Relaxed structures: Ta2WN3

One point defect at a time was put into Ta2WN3: N vacancy; Ta vacancy (6-fold site). The perfect cell has 36 atoms. Its lattice was held, and the atoms relaxed.

A neutral N vacancy in Ta2WN3 (P3), 36-atom cell, relaxed in r2SCAN:
35
Lattice="-2.5855 4.4782 -5.7979 5.171 0 -5.7979 -2.5855 -4.4782 -5.7979" pbc="T T T"
W 0.004 -0.013 -15.94
W -0.01 -0.005 -13.047
N 1.993 -2.998 -11.592
N -1.043 -1.216 -11.599
N -3.62 -0.252 -11.584
N 1.607 -0.213 -11.605
Ta -2.585 1.487 -11.595
N -0.554 1.476 -11.602
N 1.621 3.219 -11.596
W 0.014 -0.013 -10.162
Ta 0.009 2.985 -10.154
Ta -2.634 -1.508 -10.146
Ta 2.583 -1.482 -10.148
Ta -0.01 -2.982 -8.697
N 2.015 -2.999 -8.708
N -0.999 -1.218 -8.683
N -3.611 -0.234 -8.674
N 1.565 -0.246 -8.711
Ta -2.552 1.493 -8.689
N -0.536 1.467 -8.744
Ta 2.609 1.489 -8.707
N 1.59 3.241 -8.714
Ta 2.586 -1.497 -7.252
Ta -2.585 -1.481 -7.242
W -0.056 0.047 -7.191
Ta -0.053 2.973 -7.236
N -1.012 -1.237 -5.794
N 1.529 -0.275 -5.799
Ta -2.384 1.499 -5.807
Ta 2.52 1.492 -5.801
W -0.053 0.038 -4.393
N -1.003 -1.237 -2.891
N 1.555 -0.247 -2.909
N -0.543 1.467 -2.844
W 0.011 -0.023 -1.439

A neutral N vacancy in Ta2WN3 (P3), 36-atom cell, relaxed in PBEsol:
35
Lattice="-2.5733 4.457 -5.7723 5.1465 0 -5.7723 -2.5733 -4.457 -5.7723" pbc="T T T"
W 0.005 -0.017 -15.871
W -0.011 -0.007 -12.989
N 1.589 -0.215 -11.553
N -0.55 1.467 -11.551
N 1.995 -2.987 -11.54
N -1.038 -1.202 -11.546
N -3.608 -0.266 -11.533
Ta -2.578 1.479 -11.544
N 1.609 3.209 -11.545
Ta -2.615 -1.501 -10.095
Ta 2.572 -1.474 -10.103
W 0.012 -0.014 -10.117
Ta 0.007 2.973 -10.111
Ta -0.01 -2.969 -8.659
N 2.014 -2.99 -8.669
N 1.549 -0.25 -8.672
Ta -2.541 1.486 -8.652
N -0.524 1.459 -8.702
Ta 2.598 1.482 -8.666
N 1.579 3.235 -8.674
N -0.995 -1.203 -8.647
N -3.601 -0.238 -8.635
Ta -2.571 -1.472 -7.209
Ta 2.571 -1.488 -7.22
W -0.049 0.045 -7.168
Ta -0.045 2.959 -7.209
N -1.006 -1.214 -5.769
N 1.514 -0.276 -5.773
Ta -2.385 1.49 -5.78
Ta 2.511 1.485 -5.776
W -0.047 0.037 -4.366
N -0.999 -1.222 -2.879
N 1.54 -0.252 -2.896
N -0.529 1.458 -2.835
W 0.012 -0.026 -1.432

A neutral Ta vacancy (6-fold site) in Ta2WN3 (P3), 36-atom cell, relaxed in r2SCAN:
{"group": "R3", "cell": {"a": 8.956, "c": 17.394}, "sites": [["N", "9b", 0.1931, 0.4583, 0.8355], ["N", "9b", 0.1943, 0.4584, 0.665], ["N", "9b", 0.2012, 0.4622, 0.9992], ["N", "9b", 0.2026, 0.4627, 0.501], ["N", "9b", 0.2032, 0.4624, 0.1656], ["N", "9b", 0.2033, 0.0737, 0.6671], ["Ta", "3a", 0, 0, 0.2432], ["Ta", "3a", 0, 0, 0.4147], ["Ta", "3a", 0, 0, 0.5829], ["Ta", "3a", 0, 0, 0.7519], ["Ta", "3a", 0, 0, 0.9238], ["Ta", "9b", 0.0041, 0.6676, 0.6677], ["Ta", "9b", 0.0048, 0.6696, 0.8323], ["W", "9b", 0.0005, 0.3264, 0.0833], ["W", "9b", 0.001, 0.3319, 0.5833]]}

A neutral Ta vacancy (6-fold site) in Ta2WN3 (P3), 36-atom cell, relaxed in PBEsol:
{"group": "R3", "cell": {"a": 8.914, "c": 17.317}, "sites": [["N", "9b", 0.1931, 0.4594, 0.5017], ["N", "9b", 0.1942, 0.4594, 0.332], ["N", "9b", 0.2005, 0.4623, 0.6659], ["N", "9b", 0.2015, 0.4628, 0.1675], ["N", "9b", 0.2024, 0.4625, 0.8323], ["N", "9b", 0.2027, 0.4634, 0.0005], ["Ta", "3a", 0, 0, 0.0814], ["Ta", "3a", 0, 0, 0.2496], ["Ta", "3a", 0, 0, 0.4185], ["Ta", "3a", 0, 0, 0.5902], ["Ta", "3a", 0, 0, 0.9102], ["Ta", "9b", 0.0041, 0.6677, 0.3342], ["Ta", "9b", 0.0047, 0.6696, 0.4991], ["W", "9b", 0.0001, 0.3262, 0.75], ["W", "9b", 0.0008, 0.332, 0.25]]}
